Relaxed structures: FeGeO3

Films of FeGeO3 with (001) faces were cut to different thicknesses. Each has the bulk's composition, and bare surfaces. The in-plane lattice was held at the bulk's, and all atoms relaxed.

FeGeO3 (C2/c), spin-polarized, relaxed in r2SCAN:
{"group": "C2/c", "cell": {"a": 9.875, "b": 9.049, "c": 5.174, "beta": 101.78}, "sites": [["Fe", "4e", 0, 0.0874, 0.75], ["Fe", "4e", 0, 0.2653, 0.25], ["Ge", "8f", 0.1974, 0.4069, 0.785], ["O", "8f", 0.1148, 0.2564, 0.6179], ["O", "8f", 0.1217, 0.0893, 0.1383], ["O", "8f", 0.1396, 0.4324, 0.0888]]}

FeGeO3 (C2/c), spin-polarized, relaxed in PBEsol:
{"group": "C2/c", "cell": {"a": 10.079, "b": 8.699, "c": 5.14, "beta": 102.17}, "sites": [["Fe", "4e", 0, 0.0657, 0.75], ["Fe", "4e", 0, 0.2381, 0.25], ["Ge", "8f", 0.1884, 0.4036, 0.7883], ["O", "8f", 0.1121, 0.2449, 0.6133], ["O", "8f", 0.1317, 0.0899, 0.1247], ["O", "8f", 0.1318, 0.426, 0.0959]]}

The (001) surface of FeGeO3 (C2/c), 5.0 Å film, spin-polarized, relaxed in r2SCAN:
20
Lattice="6.6937 0.1992 0 -0.7817 6.6509 0 0 0 17.0587" pbc="T T F"
O 2.737 2.853 6.401
O 0.992 0.355 6.738
O 5.677 2.223 6.726
Fe 0.945 2.463 6.742
Fe 4.924 6.791 6.834
O 4.803 4.92 6.877
Ge 4.277 3.296 7.071
O 3.797 0.287 7.656
Ge 1.327 6.291 7.832
O 1.076 4.592 8.171
O 4.033 2.95 8.888
Ge 3.782 1.251 9.226
O 2.095 0.605 9.403
Ge 0.832 4.247 9.988
Fe 0.186 0.751 10.224
O 0.307 2.622 10.181
O 4.899 0.536 10.321
Fe 4.165 5.08 10.317
O -0.567 5.32 10.332
O 2.372 4.69 10.657

The (001) surface of FeGeO3 (C2/c), 5.0 Å film, spin-polarized, relaxed in PBEsol:
20
Lattice="6.6569 -0.0002 0 -0.9736 6.5853 0 0 0 17.0587" pbc="T T F"
O 2.693 2.843 6.406
O 0.96 0.474 6.759
O 5.634 2.162 6.75
Fe 0.924 2.575 6.843
Fe 5.67 0.13 6.897
O 4.72 4.878 6.974
Ge 4.23 3.226 7.124
O 3.756 0.254 7.615
Ge 1.074 6.193 7.796
O 0.881 4.441 8.094
O 3.984 2.851 8.964
Ge 3.79 1.099 9.262
O 2.082 0.453 9.443
Ge 0.635 4.066 9.934
O 0.144 2.414 10.084
Fe 0.168 0.577 10.162
Fe 3.94 4.718 10.216
O 4.878 0.233 10.3
O 5.887 5.13 10.308
O 2.171 4.449 10.652

The (001) surface of FeGeO3 (C2/c), 7.5 Å film, spin-polarized, relaxed in PBEsol:
30
Lattice="6.6569 -0.0002 0 -0.9736 6.5853 0 0 0 19.571" pbc="T T F"
O 4.858 4.504 6.634
O 0.976 0.191 6.664
O 2.835 2.295 6.665
Fe 1.045 2.195 7.286
Ge 4.315 2.998 7.267
Fe 4.831 6.238 7.399
O 5.727 1.857 7.522
Ge 1.247 6.104 7.667
O 2.949 6.127 7.929
O 0.875 4.29 8.087
O 1.807 1.067 9.02
O 3.767 3.329 9.035
O 5.542 5.69 9.307
Ge 0.134 4.48 9.707
Fe -0.133 1.088 9.785
Fe 3.574 5.383 9.785
Ge 3.184 1.848 9.864
O 4.563 0.789 10.263
O 1.514 5.274 10.535
O -0.437 3.004 10.551
O 2.887 2.553 11.484
O 4.401 4.873 11.642
Ge 4.627 3.186 11.904
O 0.745 0.412 12.049
Fe 5.21 0.167 12.172
Fe 0.79 2.415 12.285
Ge 1.106 5.767 12.304
O 5.474 2.053 12.907
O 0.627 4.2 12.906
O 2.516 6.524 12.937

The (001) surface of FeGeO3 (C2/c), 10.0 Å film, spin-polarized, relaxed in r2SCAN:
40
Lattice="6.6937 0.1992 0 -0.7817 6.6509 0 0 0 22.0832" pbc="T T F"
O 1.432 0.115 6.535
O 3.282 2.354 6.596
O 5.4 4.466 6.576
Fe 1.431 2.195 7.049
Fe 5.501 6.286 7.098
Ge 4.743 3.037 7.247
O 6.19 1.969 7.552
Ge 1.855 6.327 7.681
O 3.56 6.271 7.846
O 1.49 4.642 8.277
O 2.16 1.086 8.921
O 4.146 3.355 8.978
O 5.874 5.971 9.261
Fe -0.055 1.184 9.663
Ge 0.462 4.655 9.708
Fe 3.902 5.458 9.705
Ge 3.441 1.96 9.822
O 4.691 0.879 10.356
O 0.082 3.1 10.367
O 1.57 5.497 10.844
O 2.737 2.739 11.239
O 0.397 0.706 11.727
O 4.225 5.135 11.717
Ge 0.866 6.275 12.262
Fe 5.144 0.401 12.42
Fe 0.405 2.777 12.379
Ge 3.845 3.58 12.375
O 5.127 2.464 12.822
O 0.161 4.88 13.105
O 2.928 0.498 13.163
O 2.817 3.593 13.806
O 0.747 1.965 14.237
Ge 2.452 1.908 14.402
O 4.811 6.466 14.531
Ge -0.436 5.198 14.836
Fe 5.5 2.149 14.986
Fe 2.876 6.04 15.035
O 3.656 1.469 15.548
O 5.601 3.968 15.507
O 1.025 5.881 15.487

The (001) surface of FeGeO3 (C2/c), 10.0 Å film, spin-polarized, relaxed in PBEsol:
40
Lattice="6.6569 -0.0002 0 -0.9736 6.5853 0 0 0 22.0832" pbc="T T F"
O 1.149 0.25 6.635
O 3.054 2.3 6.694
O 5.027 4.516 6.669
Fe 1.252 2.277 7.222
Ge 4.493 3.041 7.358
Fe 5.036 6.284 7.41
O 5.936 1.927 7.646
Ge 1.418 6.25 7.699
O 3.134 6.254 7.916
O 1.147 4.433 8.08
O 1.921 1.093 8.999
O 3.875 3.386 9.098
O 5.682 5.59 9.284
Fe 6.418 0.996 9.617
Ge 0.304 4.414 9.653
Fe 3.728 5.553 9.726
Ge 3.208 1.96 9.934
O 4.521 0.883 10.416
O -0.055 2.904 10.4
O 1.515 5.341 10.65
O 2.53 2.658 11.433
O 0.498 0.531 11.667
O 4.1 5.095 11.683
Ge 0.837 6.039 12.15
Fe 0.317 2.446 12.357
Ge 3.742 3.585 12.43
Fe 5.258 0.418 12.466
O 5.02 2.408 12.799
O 0.17 4.613 12.985
O 3.098 0.32 13.084
O 2.898 3.566 14.004
O 0.911 1.745 14.167
Ge 2.627 1.749 14.384
O 4.766 6.072 14.437
Fe 5.666 1.715 14.673
Ge -0.448 4.958 14.725
Fe 2.793 5.722 14.862
O 3.87 1.163 15.448
O 5.675 3.482 15.414
O 0.991 5.699 15.389
